Relaxed structures: Ba2HfNbO6

In Ba2HfNbO6, every Hf atom was replaced by Ti, Zr or Sn. Each began in the structure of Ba2HfNbO6, and the atoms and the lattice relaxed within its symmetry.

Ba2HfNbO6 (P4/mmm), relaxed in PBEsol (GPAW):
{"group": "P4/mmm", "cell": {"a": 4.119, "c": 8.255}, "sites": [["Ba", "2h", 0.5, 0.5, 0.2522], ["Hf", "1a", 0, 0, 0], ["Nb", "1b", 0, 0, 0.5], ["O", "2e", 0, 0.5, 0.5], ["O", "2f", 0, 0.5, 0], ["O", "2g", 0, 0, 0.2545]]}

Ba2HfNbO6 (P4/mmm), relaxed in AM05 (VASP):
{"group": "P4/mmm", "cell": {"a": 4.12, "c": 8.278}, "sites": [["Ba", "2h", 0.5, 0.5, 0.2506], ["Hf", "1a", 0, 0, 0], ["Nb", "1b", 0, 0, 0.5], ["O", "2e", 0, 0.5, 0.5], ["O", "2f", 0, 0.5, 0], ["O", "2g", 0, 0, 0.2514]]}

Ba2HfNbO6 (P4/mmm), relaxed in PBE (CP2K):
{"group": "P4/mmm", "cell": {"a": 4.164, "c": 8.369}, "sites": [["Ba", "2h", 0.5, 0.5, 0.2512], ["Hf", "1a", 0, 0, 0], ["Nb", "1b", 0, 0, 0.5], ["O", "2e", 0, 0.5, 0.5], ["O", "2f", 0, 0.5, 0], ["O", "2g", 0, 0, 0.2515]]}

Ba2TiNbO6 (P4/mmm), relaxed in AM05 (VASP):
{"group": "P4/mmm", "cell": {"a": 4.048, "c": 8.075}, "sites": [["Ba", "2h", 0.5, 0.5, 0.2388], ["Nb", "1b", 0, 0, 0.5], ["O", "2e", 0, 0.5, 0.5], ["O", "2f", 0, 0.5, 0], ["O", "2g", 0, 0, 0.2477], ["Ti", "1a", 0, 0, 0]]}

Ba2TiNbO6 (P4/mmm), relaxed in PBE (CP2K):
{"group": "P4/mmm", "cell": {"a": 4.098, "c": 8.189}, "sites": [["Ba", "2h", 0.5, 0.5, 0.24], ["Nb", "1b", 0, 0, 0.5], ["O", "2e", 0, 0.5, 0.5], ["O", "2f", 0, 0.5, 0], ["O", "2g", 0, 0, 0.2504], ["Ti", "1a", 0, 0, 0]]}

Ba2ZrNbO6 (P4/mmm), relaxed in AM05 (VASP):
{"group": "P4/mmm", "cell": {"a": 4.14, "c": 8.308}, "sites": [["Ba", "2h", 0.5, 0.5, 0.2513], ["Nb", "1b", 0, 0, 0.5], ["O", "2e", 0, 0.5, 0.5], ["O", "2f", 0, 0.5, 0], ["O", "2g", 0, 0, 0.2541], ["Zr", "1a", 0, 0, 0]]}

Ba2ZrNbO6 (P4/mmm), relaxed in PBE (CP2K):
{"group": "P4/mmm", "cell": {"a": 4.196, "c": 8.408}, "sites": [["Ba", "2h", 0.5, 0.5, 0.2524], ["Nb", "1b", 0, 0, 0.5], ["O", "2e", 0, 0.5, 0.5], ["O", "2f", 0, 0.5, 0], ["O", "2g", 0, 0, 0.2558], ["Zr", "1a", 0, 0, 0]]}

Ba2SnNbO6 (P4/mmm), relaxed in AM05 (VASP):
{"group": "P4/mmm", "cell": {"a": 4.133, "c": 8.315}, "sites": [["Ba", "2h", 0.5, 0.5, 0.25], ["Nb", "1b", 0, 0, 0.5], ["O", "2e", 0, 0.5, 0.5], ["O", "2f", 0, 0.5, 0], ["O", "2g", 0, 0, 0.2566], ["Sn", "1a", 0, 0, 0]]}

Ba2SnNbO6 (P4/mmm), relaxed in PBE (CP2K):
{"group": "P4/mmm", "cell": {"a": 4.225, "c": 8.564}, "sites": [["Ba", "2h", 0.5, 0.5, 0.2483], ["Nb", "1b", 0, 0, 0.5], ["O", "2e", 0, 0.5, 0.5], ["O", "2f", 0, 0.5, 0], ["O", "2g", 0, 0, 0.2704], ["Sn", "1a", 0, 0, 0]]}

Ba2TiNbO6 (P4/mmm), held on the lattice of Ba2HfNbO6, relaxed in PBEsol (GPAW):
{"group": "P4/mmm", "cell": {"a": 4.119, "c": 8.255}, "sites": [["Ba", "2h", 0.5, 0.5, 0.2396], ["Nb", "1b", 0, 0, 0.5], ["O", "2e", 0, 0.5, 0.5], ["O", "2f", 0, 0.5, 0], ["O", "2g", 0, 0, 0.2526], ["Ti", "1a", 0, 0, 0]]}

Ba2TiNbO6 (P4/mmm), held on the lattice of Ba2HfNbO6, relaxed in AM05 (VASP):
{"group": "P4/mmm", "cell": {"a": 4.12, "c": 8.277}, "sites": [["Ba", "2h", 0.5, 0.5, 0.2379], ["Nb", "1b", 0, 0, 0.5], ["O", "2e", 0, 0.5, 0.5], ["O", "2f", 0, 0.5, 0], ["O", "2g", 0, 0, 0.2495], ["Ti", "1a", 0, 0, 0]]}

Ba2TiNbO6 (P4/mmm), held on the lattice of Ba2HfNbO6, relaxed in PBE (CP2K):
{"group": "P4/mmm", "cell": {"a": 4.164, "c": 8.369}, "sites": [["Ba", "2h", 0.5, 0.5, 0.2396], ["Nb", "1b", 0, 0, 0.5], ["O", "2e", 0, 0.5, 0.5], ["O", "2f", 0, 0.5, 0], ["O", "2g", 0, 0, 0.2526], ["Ti", "1a", 0, 0, 0]]}
